Relaxed structures: InAlPAs

One point defect at a time was put into InAlPAs: Al-on-P antisite (next to 3 Al and 1 In); As vacancy (site 3 of 3). The perfect cell has 36 atoms. Its lattice was held, and the atoms relaxed.

InAlPAs (P3m1), relaxed in r2SCAN (VASP):
{"group": "P3m1", "cell": {"a": 4.081, "c": 20.201}, "sites": [["Al", "1a", 0, 0, 0.5043], ["Al", "1a", 0, 0, 0.8279], ["Al", "1b", "1/3", "2/3", 0.6662], ["As", "1a", 0, 0, 0.6266], ["As", "1b", "1/3", "2/3", 0.1204], ["As", "1b", "1/3", "2/3", 0.7884], ["In", "1a", 0, 0, 0.1712], ["In", "1b", "1/3", "2/3", 0.3425], ["In", "1b", "1/3", "2/3", 0.9903], ["P", "1a", 0, 0, 0.2973], ["P", "1a", 0, 0, 0.9452], ["P", "1b", "1/3", "2/3", 0.4698]]}

InAlPAs (P3m1), relaxed in PBEsol (GPAW):
{"group": "P3m1", "cell": {"a": 4.073, "c": 20.127}, "sites": [["Al", "1a", 0, 0, 0.1717], ["Al", "1a", 0, 0, 0.4966], ["Al", "1b", "1/3", "2/3", 0.334], ["As", "1a", 0, 0, 0.3738], ["As", "1b", "1/3", "2/3", 0.2114], ["As", "1b", "1/3", "2/3", 0.8792], ["In", "1a", 0, 0, 0.8286], ["In", "1b", "1/3", "2/3", 0.0092], ["In", "1b", "1/3", "2/3", 0.658], ["P", "1a", 0, 0, 0.0539], ["P", "1a", 0, 0, 0.7027], ["P", "1b", "1/3", "2/3", 0.5309]]}

A neutral Al-on-P antisite (next to 3 Al and 1 In) in InAlPAs (P3m1), 36-atom cell, spin-polarized, relaxed in r2SCAN (VASP):
{"group": "P31m", "cell": {"a": 7.068, "c": 20.201}, "sites": [["Al", "1a", 0, 0, 0.4723], ["Al", "1a", 0, 0, 0.6655], ["Al", "2b", "1/3", "2/3", 0.6687], ["Al", "3c", 0, 0.332, 0.8284], ["Al", "3c", 0, 0.3587, 0.5064], ["As", "1a", 0, 0, 0.1207], ["As", "1a", 0, 0, 0.7878], ["As", "2b", "1/3", "2/3", 0.1187], ["As", "2b", "1/3", "2/3", 0.7901], ["As", "3c", 0, 0.3367, 0.6285], ["In", "1a", 0, 0, 0.3391], ["In", "1a", 0, 0, 0.9911], ["In", "2b", "1/3", "2/3", 0.3412], ["In", "2b", "1/3", "2/3", 0.9892], ["In", "3c", 0, 0.3354, 0.1698], ["P", "2b", "1/3", "2/3", 0.4686], ["P", "3c", 0, 0.3321, 0.9451], ["P", "3c", 0, 0.3356, 0.2954]]}

A neutral Al-on-P antisite (next to 3 Al and 1 In) in InAlPAs (P3m1), 36-atom cell, spin-polarized, relaxed in PBEsol (GPAW):
{"group": "P31m", "cell": {"a": 7.054, "c": 20.127}, "sites": [["Al", "1a", 0, 0, 0.4723], ["Al", "1a", 0, 0, 0.6642], ["Al", "2b", "1/3", "2/3", 0.669], ["Al", "3c", 0, 0.3311, 0.8285], ["Al", "3c", 0, 0.3578, 0.5059], ["As", "1a", 0, 0, 0.1211], ["As", "1a", 0, 0, 0.7872], ["As", "2b", "1/3", "2/3", 0.1183], ["As", "2b", "1/3", "2/3", 0.7909], ["As", "3c", 0, 0.3379, 0.6284], ["In", "1a", 0, 0, 0.3419], ["In", "1a", 0, 0, 0.9919], ["In", "2b", "1/3", "2/3", 0.3401], ["In", "2b", "1/3", "2/3", 0.9889], ["In", "3c", 0, 0.3364, 0.1704], ["P", "2b", "1/3", "2/3", 0.4672], ["P", "3c", 0, 0.3313, 0.9459], ["P", "3c", 0, 0.3337, 0.2951]]}

A neutral As vacancy (site 3 of 3) in InAlPAs (P3m1), 36-atom cell, spin-polarized, relaxed in r2SCAN (VASP):
{"group": "P31m", "cell": {"a": 7.068, "c": 20.201}, "sites": [["Al", "1a", 0, 0, 0.6879], ["Al", "2b", "1/3", "2/3", 0.6666], ["Al", "3c", 0, 0.3172, 0.821], ["Al", "3c", 0, 0.3281, 0.5084], ["As", "1a", 0, 0, 0.1224], ["As", "2b", "1/3", "2/3", 0.1154], ["As", "2b", "1/3", "2/3", 0.7877], ["As", "3c", 0, 0.3239, 0.632], ["In", "1a", 0, 0, 0.3415], ["In", "1a", 0, 0, 0.9926], ["In", "2b", "1/3", "2/3", 0.3452], ["In", "2b", "1/3", "2/3", 0.983], ["In", "3c", 0, 0.3389, 0.17], ["P", "1a", 0, 0, 0.4698], ["P", "2b", "1/3", "2/3", 0.4739], ["P", "3c", 0, 0.3244, 0.9392], ["P", "3c", 0, 0.3362, 0.2974]]}

A neutral As vacancy (site 3 of 3) in InAlPAs (P3m1), 36-atom cell, spin-polarized, relaxed in PBEsol (GPAW):
{"group": "P31m", "cell": {"a": 7.054, "c": 20.127}, "sites": [["Al", "1a", 0, 0, 0.6925], ["Al", "2b", "1/3", "2/3", 0.6666], ["Al", "3c", 0, 0.3089, 0.8196], ["Al", "3c", 0, 0.3268, 0.5084], ["As", "1a", 0, 0, 0.1238], ["As", "2b", "1/3", "2/3", 0.1144], ["As", "2b", "1/3", "2/3", 0.7884], ["As", "3c", 0, 0.3206, 0.6329], ["In", "1a", 0, 0, 0.3403], ["In", "1a", 0, 0, 0.9942], ["In", "2b", "1/3", "2/3", 0.3456], ["In", "2b", "1/3", "2/3", 0.9814], ["In", "3c", 0, 0.3408, 0.1699], ["P", "1a", 0, 0, 0.4685], ["P", "2b", "1/3", "2/3", 0.4743], ["P", "3c", 0, 0.3219, 0.9388], ["P", "3c", 0, 0.3372, 0.2974]]}
